Relaxed structures: Zr5Ti3N8

The amount of P in Zr5Ti3N8 was varied, by putting it in place of one N atom (site 2 of 5) in cells of 32 and 16 atoms. In each cell the atoms and the lattice relaxed.

P substituting for N (site 2 of 5) in Zr5Ti3N8 (P4/mmm), 6.25% P, relaxed in r2SCAN:
32
Lattice="-3.2152 3.2152 0 -3.2152 -3.2152 0 3.2152 0 18.0359" pbc="T T T"
N -1.608 -1.608 0.057
Ti -3.215 0 0.064
Ti 0 0 0.064
N -1.608 1.608 0.082
Ti -1.608 -1.608 2.091
N -3.215 0 2.113
N 0 0 2.113
Ti -1.608 1.608 2.133
N -1.608 -1.608 4.318
Zr -3.215 0 4.293
Zr 0 0 4.293
N -1.608 1.608 4.324
N -3.215 0 6.609
N 0 0 6.609
Zr -1.608 1.608 6.637
Zr -1.608 -1.608 6.65
N -1.608 -1.608 8.923
Zr -3.215 0 8.923
Zr 0 0 8.923
N -1.608 1.608 8.973
Zr -1.608 -1.608 11.152
N -3.215 0 11.253
N 0 0 11.253
Zr -1.608 1.608 11.28
P -1.608 -1.608 13.626
N -1.608 1.608 13.775
Zr -3.215 0 13.864
Zr 0 0 13.864
Ti -1.608 -1.608 16.075
N -3.215 0 16.051
N 0 0 16.051
Ti -1.608 1.608 16.07

P substituting for N (site 2 of 5) in Zr5Ti3N8 (P4/mmm), 6.25% P, relaxed in PBEsol:
32
Lattice="-3.1942 3.1942 0 -3.1942 -3.1942 0 3.1942 0 17.8474" pbc="T T T"
N -1.597 -1.597 0.042
Ti -3.194 0 0.053
Ti 0 0 0.053
N -1.597 1.597 0.078
Ti -1.597 -1.597 2.078
N -3.194 0 2.09
N 0 0 2.09
Ti -1.597 1.597 2.11
N -1.597 -1.597 4.273
Zr -3.194 0 4.262
Zr 0 0 4.262
N -1.597 1.597 4.281
Zr -1.597 -1.597 6.579
N -3.194 0 6.561
N 0 0 6.561
Zr -1.597 1.597 6.578
N -1.597 -1.597 8.837
Zr -3.194 0 8.85
Zr 0 0 8.85
N -1.597 1.597 8.889
Zr -1.597 -1.597 11.06
N -3.194 0 11.159
N 0 0 11.159
Zr -1.597 1.597 11.188
P -1.597 -1.597 13.516
N -1.597 1.597 13.603
Zr -3.194 0 13.657
Zr 0 0 13.657
Ti -1.597 -1.597 15.909
N -3.194 0 15.857
N 0 0 15.857
Ti -1.597 1.597 15.861

P substituting for N (site 2 of 5) in Zr5Ti3N8 (P4/mmm), 6.25% P, relaxed in r2SCAN+SOC:
32
Lattice="-3.2153 3.2153 0 -3.2153 -3.2153 0 3.2153 0 18.0391" pbc="T T T"
N -1.608 -1.608 0.058
Ti -3.215 0 0.065
Ti 0 0 0.065
N -1.608 1.608 0.083
Ti -1.608 -1.608 2.091
N -3.215 0 2.114
N 0 0 2.114
Ti -1.608 1.608 2.131
N -1.608 -1.608 4.318
Zr -3.215 0 4.293
Zr 0 0 4.293
N -1.608 1.608 4.324
N -3.215 0 6.609
N 0 0 6.609
Zr -1.608 1.608 6.638
Zr -1.608 -1.608 6.65
N -1.608 -1.608 8.923
Zr -3.215 0 8.923
Zr 0 0 8.923
N -1.608 1.608 8.975
Zr -1.608 -1.608 11.152
N -3.215 0 11.252
N 0 0 11.252
Zr -1.608 1.608 11.282
P -1.608 -1.608 13.627
N -1.608 1.608 13.779
Zr -3.215 0 13.869
Zr 0 0 13.869
Ti -1.608 -1.608 16.08
N -3.215 0 16.054
N 0 0 16.054
Ti -1.608 1.608 16.074

P substituting for N (site 2 of 5) in Zr5Ti3N8 (P4/mmm), 6.25% P, relaxed in HSE06:
32
Lattice="-3.196 3.196 0 -3.196 -3.196 0 3.196 0 17.968" pbc="T T T"
N -1.598 -1.598 0.062
Ti -3.196 0 0.068
Ti 0 0 0.068
N -1.598 1.598 0.086
Ti -1.598 -1.598 2.077
N -3.196 0 2.1
N 0 0 2.1
Ti -1.598 1.598 2.138
N -1.598 -1.598 4.299
Zr -3.196 0 4.272
Zr 0 0 4.272
N -1.598 1.598 4.308
Zr -1.598 -1.598 6.628
N -3.196 0 6.575
N 0 0 6.575
Zr -1.598 1.598 6.603
N -1.598 -1.598 8.881
Zr -3.196 0 8.882
Zr 0 0 8.882
N -1.598 1.598 8.93
Zr -1.598 -1.598 11.091
N -3.196 0 11.208
N 0 0 11.208
Zr -1.598 1.598 11.221
P -1.598 -1.598 13.557
N -1.598 1.598 13.746
Zr -3.196 0 13.836
Zr 0 0 13.836
Ti -1.598 -1.598 16.004
N -3.196 0 16.005
N 0 0 16.005
Ti -1.598 1.598 16.028

P substituting for N (site 2 of 5) in Zr5Ti3N8 (P4/mmm), 12.5% P, relaxed in r2SCAN:
16
Lattice="3.1838 0 0 0 3.1838 0 0 0 19.4457" pbc="T T T"
Ti 0 0 0.364
N 1.592 1.592 0.389
Ti 1.592 1.592 2.409
N 0 0 2.45
Zr 0 0 4.638
N 1.592 1.592 4.624
N 0 0 6.942
Zr 1.592 1.592 6.973
Zr 0 0 9.26
N 1.592 1.592 9.339
N 0 0 11.525
Zr 1.592 1.592 11.658
P 1.592 1.592 14.365
Zr 0 0 15.577
N 0 0 17.732
Ti 1.592 1.592 17.877

P substituting for N (site 2 of 5) in Zr5Ti3N8 (P4/mmm), 12.5% P, relaxed in PBEsol:
16
Lattice="3.1548 0 0 0 3.1548 0 0 0 19.3633" pbc="T T T"
Ti 0 0 0.369
N 1.577 1.577 0.398
N 0 0 2.443
Ti 1.577 1.577 2.421
Zr 0 0 4.629
N 1.577 1.577 4.606
N 0 0 6.925
Zr 1.577 1.577 6.932
Zr 0 0 9.224
N 1.577 1.577 9.268
N 0 0 11.486
Zr 1.577 1.577 11.568
P 1.577 1.577 14.28
Zr 0 0 15.528
N 0 0 17.665
Ti 1.577 1.577 17.804

P substituting for N (site 2 of 5) in Zr5Ti3N8 (P4/mmm), 12.5% P, relaxed in r2SCAN+SOC:
16
Lattice="3.1841 0 0 0 3.1841 0 0 0 19.4458" pbc="T T T"
Ti 0 0 0.364
N 1.592 1.592 0.388
Ti 1.592 1.592 2.408
N 0 0 2.45
Zr 0 0 4.638
N 1.592 1.592 4.624
N 0 0 6.94
Zr 1.592 1.592 6.974
Zr 0 0 9.259
N 1.592 1.592 9.34
N 0 0 11.524
Zr 1.592 1.592 11.658
P 1.592 1.592 14.366
Zr 0 0 15.577
N 0 0 17.731
Ti 1.592 1.592 17.877

P substituting for N (site 2 of 5) in Zr5Ti3N8 (P4/mmm), 12.5% P, relaxed in HSE06:
16
Lattice="3.1668 0 0 0 3.1668 0 0 0 19.379" pbc="T T T"
Ti 0 0 0.371
N 1.583 1.583 0.397
Ti 1.583 1.583 2.392
N 0 0 2.451
Zr 0 0 4.625
N 1.583 1.583 4.6
N 0 0 6.907
Zr 1.583 1.583 6.948
Zr 0 0 9.211
N 1.583 1.583 9.308
N 0 0 11.469
Zr 1.583 1.583 11.611
P 1.583 1.583 14.311
Zr 0 0 15.533
N 0 0 17.672
Ti 1.583 1.583 17.848
